Magnetic moments of Sr2YFe4O8 (Cmmm)

The starting structure is that of Ba2YCu4O8 (Cmmm), with Cu replaced by Fe, and Ba replaced by Sr.

Method
VASP relaxed the atoms and the lattice in PBE+U, with PBE PAW potentials (O, Fe_pv, Sr_sv, Y_sv), a 520 eV cutoff, Gaussian smearing of 0.05 eV, U = 5.3 eV on Fe d and 6×6×6 k-points along the computed cell's own vectors. r2SCAN was run once at that geometry, with no U, from the same starting spins. The spins are collinear and spin–orbit coupling is left out, so no moment has an orbital part. An atom's moment is the part within a sphere round it, so the atoms' moments needn't add up to the cell's. In a test, such moments on V to Ni lay typically 0.2 to 0.4 μB from measured ordered moments. In a test, a search of spin orders like the one below ended with antiparallel spins for three in four known antiferromagnets, and with parallel ones for seven in eight ferromagnets.

Computing times, on virtual CPUs of a shared server
Method | k-points | Work | Runs | Total CPU time
PBE+U (VASP) | 6×6×6 | 1 cell of 15 atoms, relaxed | 9 | 6.7 h
r2SCAN (VASP) | 6×6×6 | 1 cell of 15 atoms, fixed geometry | 1 | 72 min
A total includes any relaxation, mostly from another method's geometry, and further runs for band edges, spin states, other properties or references, whose cells and meshes can differ.

A machine-learned potential finds that the relaxed structure, once disturbed, distorts and gains about 17 meV per atom or more. In a metal, r2SCAN tends to overstate moments. The PBE+U formation energy is against the pure elements, each relaxed by the same method but with no U on Fe. It includes the fitted corrections of Wang et al. (2021) that the Materials Project uses: −0.687 eV for each O and −2.256 eV for each Fe. In a test on known compounds, such values lay typically 0.05 eV per atom from measured enthalpies, and over 0.18 in one case of ten. It doesn't show whether the crystal is stable against other compounds.

Structure
The crystal is orthorhombic, Cmmm (No. 65), with a = 4.025 Å, b = 27.038 Å, c = 3.825 Å. These and the sites are of the conventional cell, and the computed one has 15 atoms.

Element | Site | Position | Spin moment in PBE+U (μB) | Spin moment in r2SCAN (μB)
O | 4i | 0, 0.1389, 0 | 0.04 | 0.02
O | 4i | 0, 0.4461, 0 | 0.13 | 0.17
O | 4j | 0, 0.0512, 1/2 | 0.14 | 0.19
O | 4i | 0, 0.2874, 0 | −0.12 | −0.21
Fe | 4i | 0, 0.0643, 0 | 4.06 | 3.85
Fe | 4i | 0, 0.2116, 0 | −3.71 | −3.58
Sr | 4j | 0, 0.3625, 1/2 | 0.00 | 0.00
Y | 2c | 0, 1/2, 1/2 | −0.02 | −0.03

Results
Net spin moment of the 15-atom cell: PBE+U gives 1.00 μB, r2SCAN gives 0.90 μB
Formation energy: PBE+U gives −2.324 eV/atom
Volume: PBE+U gives 13.88 Å³ per atom

In PBE+U the state given has antiparallel spins that don't cancel, and no gap or one of under 0.1 eV. Its spins started with sizes of 5 μB on Fe. The crystal was first relaxed from a start with parallel spins, and two other patterns of signs were then tried at that geometry. The lower lay 39 meV per atom of Fe below the first state, so it was relaxed in its turn and is the one given. The first had parallel spins, with a net moment of 17.00 μB for this cell. An order that wasn't tried may lie lower. The relaxation kept the symmetry of the atoms and their starting spins. Any distortions of under 0.02 Å were then averaged out.